Computed properties of YScAg2 (P4/mmm)

YScAg2 was built from YScCu2 (P4/mmm) by replacing Cu by Ag.

Method
The geometry is from r2SCAN (our DFT code, 500 eV cutoff) under symmetry constraints. Values from the hybrid HSE06 (our DFT code) follow a separate relaxation.

Computing times, on virtual CPUs of a shared AMD EPYC server
Method | k-points | One run
r2SCAN (our DFT code) | 10×10×5 | 31 s on 1 CPU
r2SCAN+D3(BJ) (our DFT code) | 10×10×5 | 16 s on 1 CPU
HSEsol (our DFT code) | 8×8×4 | 39 s on 2 CPUs
HSE06 (our DFT code) | 8×8×4 | 36 s on 2 CPUs
One run is the wall time to compute the 4-atom cell from scratch, at fixed geometry with those k-points, plus any analysis of its bands, orbitals and charges, which differs between methods.

The plasma energy is the unscreened one, from the bands' slopes on the Fermi surface, which was sampled on a fine grid of its own, and not on the k-mesh. It is not the plasmon's energy, which is shifted by transitions between bands. Among metals that have been measured, Drude fits to optical data mostly come within 10% of such values for simple and noble metals. They are up to about 40% lower for transition metals and their compounds, and lower still for strongly correlated ones. The mean over directions is a root mean square. The resistivity is only the part that phonons cause in a perfect, ordered crystal, by the Boltzmann equation with harmonic phonons and no thermal expansion. In tests, half of 74 compounds measured 1.1 to 2 times r2SCAN's value, or 1.2 to 2.1 times PBEsol's, in part from their defects. A quarter measured more, carbides often several times as much, and a few about a third less than was computed. The mean over directions is the inverse of the mean conductivity, and is near a polycrystal's value. HSE06 tends to make a metal's bands too wide and its moments too large, so a GGA is often nearer to measurement.

Properties
Formation energy (eV/atom): r2SCAN gives −0.304, HSE06 gives −0.315
Volume per atom (Å³): r2SCAN gives 21.85, HSE06 gives 22.13
Resistivity from phonons at 300 K (mean over directions), in μΩ cm: r2SCAN gives 22.1
Drude plasma energy (mean over directions), in eV: r2SCAN gives 4.67

It has no band gap in r2SCAN. It has none in HSEsol or HSE06 either. MS1 in the program VASP has no result, as its relaxation didn't settle in 14 steps.

Stability
At 0 K, r2SCAN finds no imaginary vibration in a supercell of 128 atoms.

Structure
data_YScAg2
_symmetry_space_group_name_H-M 'P4/mmm'
_symmetry_Int_Tables_number 123
_cell_length_a 3.518
_cell_length_b 3.518
_cell_length_c 7.063
_cell_angle_alpha 90
_cell_angle_beta 90
_cell_angle_gamma 90
loop_
_atom_site_label
_atom_site_fract_x
_atom_site_fract_y
_atom_site_fract_z
Sc1 0 0 0.5
Ag1 0.5 0.5 0.2764
Y1 0 0 0